Relaxed structures: MgZnSe2

One point defect at a time was put into strained MgZnSe2: Se vacancy (next to 4 Zn); Mg vacancy (site 2 of 2). The perfect cell has 32 atoms. Its lattice was held, and the atoms relaxed.

MgZnSe2 (Cm), under +0.8% of biaxial strain in the (10-10) plane ({211} on the underlying cubic axes), relaxed in PBEsol (our DFT code):
{"group": "Cm", "cell": {"a": 7.013, "b": 4.112, "c": 13.748, "beta": 100.18}, "sites": [["Mg", "2a", 0.2523, 0.5, 0.2547], ["Mg", "2a", 0.4988, 0.5, 0.9932], ["Se", "2a", 0.1868, 0, 0.5627], ["Se", "2a", 0.1876, 0.5, 0.0641], ["Se", "2a", 0.4334, 0.5, 0.8019], ["Se", "2a", 0.4408, 0, 0.3245], ["Zn", "2a", 0.0021, 0.5, 0.5054], ["Zn", "2a", 0.2482, 0, 0.7435]]}

MgZnSe2 (Cm), under +0.8% of biaxial strain in the (10-10) plane ({211} on the underlying cubic axes), relaxed in SOGGA (VASP):
{"group": "Cm", "cell": {"a": 6.976, "b": 4.112, "c": 13.752, "beta": 100.28}, "sites": [["Mg", "2a", 0.2526, 0.5, 0.2546], ["Mg", "2a", 0.499, 0.5, 0.9928], ["Se", "2a", 0.1866, 0, 0.5628], ["Se", "2a", 0.1875, 0.5, 0.0642], ["Se", "2a", 0.433, 0.5, 0.8017], ["Se", "2a", 0.4407, 0, 0.3249], ["Zn", "2a", 0.0023, 0.5, 0.5055], ["Zn", "2a", 0.2483, 0, 0.7434]]}

MgZnSe2 (Cm), under +0.8% of biaxial strain in the (10-10) plane ({211} on the underlying cubic axes), relaxed in LDA (CP2K):
{"group": "Cm", "cell": {"a": 6.94, "b": 4.112, "c": 13.749, "beta": 100.23}, "sites": [["Mg", "2a", 0.2544, 0.5, 0.2556], ["Mg", "2a", 0.4924, 0.5, 0.992], ["Se", "2a", 0.1812, 0.5, 0.0642], ["Se", "2a", 0.1893, 0, 0.5628], ["Se", "2a", 0.4342, 0.5, 0.8005], ["Se", "2a", 0.4421, 0, 0.3259], ["Zn", "2a", 0.0058, 0.5, 0.5062], ["Zn", "2a", 0.2505, 0, 0.7428]]}

A neutral Se vacancy (next to 4 Zn) in MgZnSe2 (Cm), under +0.8% of biaxial strain in the (10-10) plane ({211} on the underlying cubic axes), 32-atom cell, relaxed in PBEsol (our DFT code):
31
Lattice="-4.1115 -0.0241 -7.0128 4.1115 -0.0241 -7.0128 0 -13.5153 4.6291" pbc="T T T"
Zn 0 -6.202 -11.134
Zn 0 -4.074 -9.783
Se 0 -2.808 -7.373
Se 0 -12.697 -7.095
Mg 0 -0.184 -7.122
Mg 0 -10.13 -6.966
Zn -1.952 -3.424 -6.01
Zn 1.952 -3.424 -6.01
Se -2.07 -5.875 -5.772
Se 2.07 -5.875 -5.772
Zn 0 -6.742 -4.759
Se 0 -9.165 -4.634
Se -2.059 -12.647 -3.602
Se 2.059 -12.647 -3.602
Se -2.055 -2.727 -3.638
Se 2.055 -2.727 -3.638
Mg -2.052 -0.14 -3.558
Mg 2.052 -0.14 -3.558
Mg -2.114 -10.058 -3.531
Mg 2.114 -10.058 -3.531
Se 0 -5.891 -2.374
Zn 0 -3.377 -2.444
Se -2.036 -9.183 -1.121
Se 2.036 -9.183 -1.121
Zn -1.651 -6.839 -0.88
Zn 1.651 -6.839 -0.88
Se 0 -12.685 -0.11
Se 0 -2.676 -0.08
Mg 0 -0.09 -0.066
Mg 0 -10.095 0.169
Se 0 -8.853 2.44

A neutral Se vacancy (next to 4 Zn) in MgZnSe2 (Cm), under +0.8% of biaxial strain in the (10-10) plane ({211} on the underlying cubic axes), 32-atom cell, relaxed in SOGGA (VASP):
31
Lattice="-4.1115 -0.0332 -6.9756 4.1115 -0.0332 -6.9756 0 -13.5093 4.5869" pbc="T T T"
Zn 0 -6.222 -11.078
Zn 0 -4.095 -9.723
Se 0 -2.822 -7.345
Se 0 -12.706 -7.078
Mg 0 -0.199 -7.096
Mg 0 -10.143 -6.937
Zn -1.954 -3.432 -5.984
Zn 1.954 -3.432 -5.984
Se -2.073 -5.879 -5.741
Se 2.073 -5.879 -5.741
Zn 0 -6.743 -4.74
Se 0 -9.163 -4.613
Se -2.06 -12.647 -3.606
Se 2.06 -12.647 -3.606
Se -2.06 -2.737 -3.618
Se 2.06 -2.737 -3.618
Mg -2.118 -10.061 -3.527
Mg 2.118 -10.061 -3.527
Mg -2.05 -0.152 -3.548
Mg 2.05 -0.152 -3.548
Se 0 -5.888 -2.369
Zn 0 -3.38 -2.439
Se -2.037 -9.183 -1.122
Se 2.037 -9.183 -1.122
Zn -1.651 -6.841 -0.883
Zn 1.651 -6.841 -0.883
Se 0 -12.684 -0.134
Se 0 -2.678 -0.082
Mg 0 -0.094 -0.074
Mg 0 -10.098 0.159
Se 0 -8.832 2.416

A neutral Mg vacancy (site 2 of 2) in MgZnSe2 (Cm), under +0.8% of biaxial strain in the (10-10) plane ({211} on the underlying cubic axes), 32-atom cell, relaxed in PBEsol (our DFT code):
31
Lattice="-4.1115 -0.0241 -7.0128 4.1115 -0.0241 -7.0128 0 -13.5153 4.6291" pbc="T T T"
Se 0 -5.975 -9.365
Zn 0 -3.505 -9.365
Mg 0 -10.122 -7.058
Se 0 -12.7 -7.038
Se 0 -2.701 -7.019
Mg 0 -0.075 -6.933
Se -2.059 -5.932 -5.859
Se 2.059 -5.932 -5.859
Zn -2.055 -3.481 -5.858
Zn 2.055 -3.481 -5.858
Se 0 -9.147 -4.7
Zn 0 -6.713 -4.698
Se -2.044 -12.688 -3.554
Se 2.044 -12.688 -3.554
Mg -1.979 -0.059 -3.56
Mg 1.979 -0.059 -3.56
Mg -2.063 -10.111 -3.545
Mg 2.063 -10.111 -3.545
Se -2.056 -2.688 -3.51
Se 2.056 -2.688 -3.51
Zn 0 -3.469 -2.352
Se 0 -5.921 -2.346
Zn -2.047 -6.772 -1.184
Zn 2.047 -6.772 -1.184
Se -1.967 -9.168 -1.141
Se 1.967 -9.168 -1.141
Se 0 -12.496 -0.043
Se 0 -2.67 -0.004
Mg 0 -0.059 -0.007
Se 0 -9.158 2.188
Zn 0 -6.764 2.304

A neutral Mg vacancy (site 2 of 2) in MgZnSe2 (Cm), under +0.8% of biaxial strain in the (10-10) plane ({211} on the underlying cubic axes), 32-atom cell, relaxed in SOGGA (VASP):
31
Lattice="-4.1115 -0.0332 -6.9756 4.1115 -0.0332 -6.9756 0 -13.5093 4.5869" pbc="T T T"
Se 0 -5.991 -9.321
Zn 0 -3.523 -9.321
Se 0 -12.707 -7.015
Mg 0 -10.128 -7.04
Se 0 -2.712 -6.982
Mg 0 -0.088 -6.891
Se -2.059 -5.938 -5.833
Se 2.059 -5.938 -5.833
Zn -2.055 -3.492 -5.831
Zn 2.055 -3.492 -5.831
Se 0 -9.149 -4.683
Zn 0 -6.718 -4.682
Se -2.043 -12.689 -3.554
Se 2.043 -12.689 -3.554
Mg -1.971 -0.068 -3.552
Mg 1.971 -0.068 -3.552
Mg -2.071 -10.11 -3.537
Mg 2.071 -10.11 -3.537
Se -2.056 -2.694 -3.491
Se 2.056 -2.694 -3.491
Se 0 -5.924 -2.337
Zn 0 -3.477 -2.344
Zn -2.048 -6.779 -1.187
Zn 2.048 -6.779 -1.187
Se -1.95 -9.172 -1.132
Se 1.95 -9.172 -1.132
Se 0 -12.466 -0.06
Se 0 -2.671 -0.004
Mg 0 -0.061 -0.012
Se 0 -9.156 2.135
Zn 0 -6.763 2.283
